Relaxed structures: ZnSiP2

In ZnSiP2, one Si atom in 8 was replaced by Rh or W. All runs used one cell of 32 atoms, in which the atoms and the lattice relaxed.

Rh substituting for Si in ZnSiP2 (I-42d), 1 in 8, spin-polarized, relaxed in r2SCAN (VASP):
{"group": "I-4", "cell": {"a": 7.609, "c": 20.864}, "sites": [["P", "8g", 0.0067, 0.2426, 0.4381], ["P", "8g", 0.0084, 0.7431, 0.6875], ["P", "8g", 0.0084, 0.7414, 0.1877], ["P", "8g", 0.0101, 0.2407, 0.937], ["Rh", "2d", 0, 0.5, 0.75], ["Si", "2a", 0, 0, 0], ["Si", "2b", 0, 0, 0.5], ["Si", "2c", 0, 0.5, 0.25], ["Si", "8g", 0.2472, 0.2499, 0.3748], ["Zn", "4e", 0, 0, 0.2504], ["Zn", "4f", 0, 0.5, 0.5013], ["Zn", "8g", 0.2493, 0.7505, 0.8749]]}

Rh substituting for Si in ZnSiP2 (I-42d), 1 in 8, spin-polarized, relaxed in PBEsol (VASP):
{"group": "I-4", "cell": {"a": 7.583, "c": 20.819}, "sites": [["P", "8g", 0.0057, 0.2439, 0.4381], ["P", "8g", 0.0061, 0.7421, 0.6878], ["P", "8g", 0.0076, 0.743, 0.1879], ["P", "8g", 0.0088, 0.2419, 0.9369], ["Rh", "2d", 0, 0.5, 0.75], ["Si", "2a", 0, 0, 0], ["Si", "2b", 0, 0, 0.5], ["Si", "2c", 0, 0.5, 0.25], ["Si", "8g", 0.2474, 0.2491, 0.3746], ["Zn", "4e", 0, 0, 0.2509], ["Zn", "4f", 0, 0.5, 0.5014], ["Zn", "8g", 0.2487, 0.2496, 0.125]]}

W substituting for Si in ZnSiP2 (I-42d), 1 in 8, spin-polarized, relaxed in r2SCAN (VASP):
{"group": "I-4", "cell": {"a": 7.619, "c": 21.065}, "sites": [["P", "8g", 0.0057, 0.2451, 0.4398], ["P", "8g", 0.0084, 0.7407, 0.1876], ["P", "8g", 0.01, 0.2389, 0.9367], ["P", "8g", 0.0123, 0.7484, 0.6844], ["Si", "2a", 0, 0, 0], ["Si", "2b", 0, 0, 0.5], ["Si", "2c", 0, 0.5, 0.25], ["Si", "8g", 0.2444, 0.254, 0.3768], ["W", "2d", 0, 0.5, 0.75], ["Zn", "4e", 0, 0, 0.2498], ["Zn", "4f", 0, 0.5, 0.5033], ["Zn", "8g", 0.2479, 0.2512, 0.1243]]}

W substituting for Si in ZnSiP2 (I-42d), 1 in 8, spin-polarized, relaxed in PBEsol (VASP) (doubtful):
{"group": "I-4", "cell": {"a": 7.583, "c": 21.051}, "sites": [["P", "8g", 0.0037, 0.2466, 0.4398], ["P", "8g", 0.0073, 0.7419, 0.1878], ["P", "8g", 0.0085, 0.2399, 0.9366], ["P", "8g", 0.0112, 0.7459, 0.6847], ["Si", "2a", 0, 0, 0], ["Si", "2b", 0, 0, 0.5], ["Si", "2c", 0, 0.5, 0.25], ["Si", "8g", 0.2441, 0.2545, 0.3769], ["W", "2d", 0, 0.5, 0.75], ["Zn", "4e", 0, 0, 0.2498], ["Zn", "4f", 0, 0.5, 0.5036], ["Zn", "8g", 0.2475, 0.2512, 0.1245]]}
